Relaxed structures: GeSi5

One point defect at a time was put into GeSi5: Si vacancy (site 1 of 3); Si vacancy (site 3 of 3). The perfect cell has 36 atoms. Its lattice was held, and the atoms relaxed.

A neutral Si vacancy (site 1 of 3) in GeSi5 (C2/m), 36-atom cell, relaxed in PBEsol (GPAW):
35
Lattice="6.3698 3.3395 -5.7863 6.3698 3.3395 5.7863 6.3735 -6.6792 0" pbc="T T T"
Si 9.984 -2.235 -3.832
Si 12.351 -2.23 -3.848
Si 6.787 2.229 -3.83
Si 9.167 2.254 -3.83
Si 9.168 -1.103 -1.951
Si 15.539 -1.091 -1.976
Si 3.687 1.101 -1.951
Si 6.788 -1.099 -1.933
Si 13.16 -1.121 -1.924
Si 9.872 1.142 -1.881
Si 12.268 1.12 -1.911
Si 6.075 1.157 -1.841
Si 6.758 -4.466 0
Ge 9.172 -4.493 0
Si 12.519 -2.354 0
Ge 3.618 -2.2 0
Si 6.029 -2.223 0
Ge 10.073 -2.209 0
Ge 8.637 2.209 0
Si 13.094 2.218 0
Ge 15.506 2.19 0
Ge 9.888 4.417 0
Si 12.326 4.442 0
Si 6.075 1.157 1.841
Si 6.788 -1.099 1.933
Si 13.16 -1.121 1.924
Si 9.872 1.142 1.881
Si 12.268 1.12 1.911
Si 9.168 -1.103 1.951
Si 15.539 -1.091 1.976
Si 3.687 1.101 1.951
Si 9.984 -2.235 3.832
Si 12.351 -2.23 3.848
Si 6.787 2.229 3.83
Si 9.167 2.254 3.83

A neutral Si vacancy (site 3 of 3) in GeSi5 (C2/m), 36-atom cell, relaxed in PBEsol (GPAW):
35
Lattice="6.3698 3.3395 -5.7863 6.3698 3.3395 5.7863 6.3735 -6.6792 0" pbc="T T T"
Si 9.978 -2.244 -3.825
Si 12.346 -2.23 -3.85
Si 6.849 2.262 -3.846
Si 9.253 2.341 -3.829
Si 9.131 -1.089 -1.977
Si 13.221 -1.127 -1.96
Si 15.624 -1.143 -2.042
Si 3.578 1.081 -1.976
Si 6.764 -1.105 -1.938
Si 5.959 1.118 -1.914
Si 9.948 1.106 -1.947
Si 12.331 1.119 -1.946
Si 6.786 -4.471 0.018
Ge 3.585 -2.193 -0.013
Si 6.013 -2.193 0.019
Ge 9.955 -2.166 -0.001
Si 12.382 -2.246 0.006
Ge 9.028 2.176 0.022
Si 13.086 2.213 0.006
Ge 15.498 2.182 0.007
Ge 9.951 4.473 0.005
Si 12.38 4.463 -0.014
Ge 9.229 -4.517 0.053
Si 6.57 2.127 0.153
Si 13.135 -1.111 1.937
Si 6.661 -0.971 1.947
Si 4.041 1.114 1.934
Si 12.308 1.105 1.941
Si 9.054 -1.082 1.962
Si 15.502 -1.085 1.957
Si 9.94 1.092 1.965
Si 6.656 2.152 3.735
Si 12.332 -2.259 3.841
Si 9.952 -2.235 3.818
Si 9.05 2.235 3.814
